Relaxed structures: CdZn3O4

In CdZn3O4, one Zn atom in 12 (site 1 of 3) was replaced by Mg or Cu. All runs used one cell of 32 atoms, in which the atoms and the lattice relaxed.

CdZn3O4 (Pm), relaxed in r2SCAN (VASP):
{"group": "Pm", "cell": {"a": 5.37, "b": 3.305, "c": 5.823, "beta": 90.52}, "sites": [["Cd", "1a", 0.0034, 0, 0.8404], ["O", "1a", 0.4156, 0, 0.8359], ["O", "1a", 0.8683, 0, 0.1909], ["O", "1b", 0.3717, 0.5, 0.3308], ["O", "1b", 0.8625, 0.5, 0.6386], ["Zn", "1a", 0.4998, 0, 0.1732], ["Zn", "1b", 0.0001, 0.5, 0.3329], ["Zn", "1b", 0.4998, 0.5, 0.6571]]}

Mg substituting for Zn (site 1 of 3) in CdZn3O4 (Pm), 1 in 12, relaxed in r2SCAN (VASP):
32
Lattice="-5.3408 0 5.794 5.398 0 5.8472 -5.3694 6.6106 -0.0266" pbc="T T T"
O -3.123 3.302 0.943
Cd -5.358 6.602 0.892
Zn -2.657 1.653 1.992
Zn -2.678 4.964 1.976
O -0.706 1.653 2.104
O -3.349 1.653 3.881
Zn 0.018 1.653 3.901
O 2.016 1.653 3.895
Zn -5.35 4.961 3.856
O -3.355 4.962 3.878
O -6.055 3.302 4.669
O -0.687 3.308 4.715
O -6.057 6.608 4.688
Zn 2.703 0.008 4.825
Zn -2.669 3.313 4.807
Zn -8.038 6.603 4.78
Cd -5.33 3.314 6.712
O -3.114 0.009 6.766
Cd 0.064 0.005 6.756
O 2.275 0.004 6.79
O -3.114 3.296 6.766
Cd 0.064 3.3 6.756
Mg -2.648 1.653 7.797
Zn -2.65 4.952 7.796
O -0.714 1.653 7.913
O -6.07 4.962 7.893
O -0.701 4.954 7.92
Zn 0.054 1.653 9.685
Zn -5.322 4.955 9.677
O -3.327 4.954 9.698
O -0.657 0.003 10.516
Zn -2.637 3.298 10.619

Cu substituting for Zn (site 1 of 3) in CdZn3O4 (Pm), 1 in 12, spin-polarized, relaxed in r2SCAN (VASP):
32
Lattice="-5.3092 0 5.8251 5.3569 0 5.8699 -5.3331 6.6162 -0.0224" pbc="T T T"
Cd -5.278 6.615 0.919
O -3.144 3.306 0.951
Zn -2.667 1.654 1.975
Zn -2.662 4.961 1.985
O -0.715 1.654 2.1
O -3.35 1.654 3.873
Zn 0.035 1.654 3.885
Zn -5.314 4.963 3.882
O -3.323 4.965 3.886
O 2.026 1.654 3.961
O -0.669 0.01 4.717
O -6.007 3.317 4.724
O -0.669 3.298 4.717
Zn -2.65 0.005 4.799
Zn -2.65 3.303 4.799
Zn -2.655 6.603 4.839
O -8.381 6.599 6.735
Cd -0.005 0.008 6.781
O 2.213 0.002 6.821
Cd -5.254 3.31 6.766
O -3.048 3.326 6.758
Cd -0.005 3.3 6.781
Zn -2.639 4.964 7.833
Cu -2.636 1.654 7.885
O -6.022 4.954 7.94
O -0.768 1.654 7.993
O -0.689 4.97 7.962
Zn -5.29 4.962 9.729
O -3.299 4.959 9.733
Zn 0.017 1.654 9.776
O -5.983 6.607 10.572
Zn -2.631 3.321 10.687
